Relaxed structures: SrTeF6

Films of SrTeF6 with (100) faces were cut to different thicknesses. Each has the bulk's composition, and bare surfaces. The in-plane lattice was held at the bulk's, and all atoms relaxed.

SrTeF6 (C2/m), relaxed in PBEsol:
{"group": "C2/m", "cell": {"a": 10.945, "b": 6.337, "c": 6.32, "beta": 125.27}, "sites": [["F", "4i", 0.2319, 0.5, 0.7052], ["F", "8j", 0.0134, 0.268, 0.7452], ["Sr", "2a", 0, 0, 0], ["Te", "2d", 0, 0.5, 0.5]]}

SrTeF6 (C2/m), relaxed in r2SCAN:
{"group": "C2/m", "cell": {"a": 10.977, "b": 6.357, "c": 6.338, "beta": 125.26}, "sites": [["F", "4i", 0.231, 0.5, 0.7036], ["F", "8j", 0.0137, 0.2688, 0.7448], ["Sr", "2a", 0, 0, 0], ["Te", "2d", 0, 0.5, 0.5]]}

The (100) surface of SrTeF6 (C2/m), 4.5 Å film, relaxed in PBEsol:
8
Lattice="6.3377 0 0 0 6.3374 0 0 0 17.1371" pbc="T T F"
F 0 0.031 6.565
F 1.513 4.824 8.549
F 4.825 4.824 8.549
Te 0 -0.001 8.569
F 1.513 1.513 8.588
F 4.825 1.513 8.588
Sr 3.169 3.168 8.569
F 0 6.306 10.572

The (100) surface of SrTeF6 (C2/m), 4.5 Å film, relaxed in r2SCAN:
8
Lattice="6.3565 0 0 0 6.3549 0 0 0 17.1371" pbc="T T F"
F 0 0.034 6.567
F 1.511 4.844 8.547
F 4.846 4.844 8.547
Te 0 -0.001 8.569
F 1.511 1.51 8.59
F 4.846 1.51 8.59
Sr 3.178 3.177 8.569
F 0 6.32 10.57

The (100) surface of SrTeF6 (C2/m), 8.9 Å film, relaxed in PBEsol:
16
Lattice="6.3377 0 0 0 6.3374 0 0 0 21.5991" pbc="T T F"
F 0 0.531 6.658
F 1.422 5.404 8.294
F 4.916 5.404 8.294
F 1.532 1.96 8.363
F 4.806 1.96 8.363
Te 0 0.498 8.548
Sr 3.169 3.688 8.662
F 0 5.933 10.693
F 3.169 3.571 10.906
Sr 0 5.816 12.937
Te 3.169 2.669 13.051
F 1.637 1.207 13.236
F 4.701 1.207 13.236
F 1.747 4.1 13.305
F 4.59 4.1 13.305
F 3.169 2.637 14.941

The (100) surface of SrTeF6 (C2/m), 8.9 Å film, relaxed in r2SCAN:
16
Lattice="6.3565 0 0 0 6.3549 0 0 0 21.5991" pbc="T T F"
F 0 0.995 6.865
F 1.422 5.809 8.291
F 4.934 5.809 8.291
F 1.522 2.259 8.559
F 4.835 2.259 8.559
Te 0 0.797 8.72
Sr 3.178 4.038 8.772
F 0 5.627 10.585
F 3.178 3.904 11.014
Sr 0 5.493 12.827
Te 3.178 2.379 12.879
F 1.657 0.917 13.04
F 4.7 0.917 13.04
F 1.756 3.722 13.308
F 4.6 3.722 13.308
F 3.178 2.181 14.734

The (100) surface of SrTeF6 (C2/m), 13.4 Å film, relaxed in PBEsol:
24
Lattice="6.3377 0 0 0 6.3374 0 0 0 26.061" pbc="T T F"
F 0 0.45 6.686
F 1.566 1.959 8.385
F 4.772 1.959 8.385
F 1.42 5.38 8.386
F 4.918 5.38 8.386
Te 0 0.49 8.592
Sr 3.169 3.672 8.643
F 0 6.08 10.688
F 3.169 3.563 10.972
F 1.707 1.723 12.769
F 4.631 1.723 12.769
Te 3.169 3.168 13.03
Sr 0 6.336 13.03
F 1.707 4.612 13.292
F 4.631 4.612 13.292
F 3.169 2.772 15.089
F 0 0.255 15.373
Sr 3.169 2.663 17.418
Te 0 5.845 17.469
F 1.42 0.955 17.675
F 4.918 0.955 17.675
F 1.566 4.376 17.676
F 4.772 4.376 17.676
F 0 5.885 19.375

The (100) surface of SrTeF6 (C2/m), 13.4 Å film, relaxed in r2SCAN:
24
Lattice="6.3565 0 0 0 6.3549 0 0 0 26.061" pbc="T T F"
F 0 0.849 6.876
F 1.409 5.787 8.437
F 4.948 5.787 8.437
F 1.571 2.278 8.46
F 4.785 2.278 8.46
Sr 3.178 4.015 8.689
Te 0 0.822 8.755
F 0 6.006 10.694
F 3.178 3.771 11.024
F 1.715 1.752 12.655
F 4.642 1.752 12.655
Te 3.178 3.176 13.03
Sr 0 6.354 13.03
F 1.715 4.601 13.406
F 4.642 4.601 13.406
F 3.178 2.582 15.037
F 0 0.346 15.367
Te 0 5.531 17.306
Sr 3.178 2.338 17.372
F 1.409 0.566 17.624
F 4.948 0.566 17.624
F 1.571 4.075 17.601
F 4.785 4.075 17.601
F 0 5.504 19.185
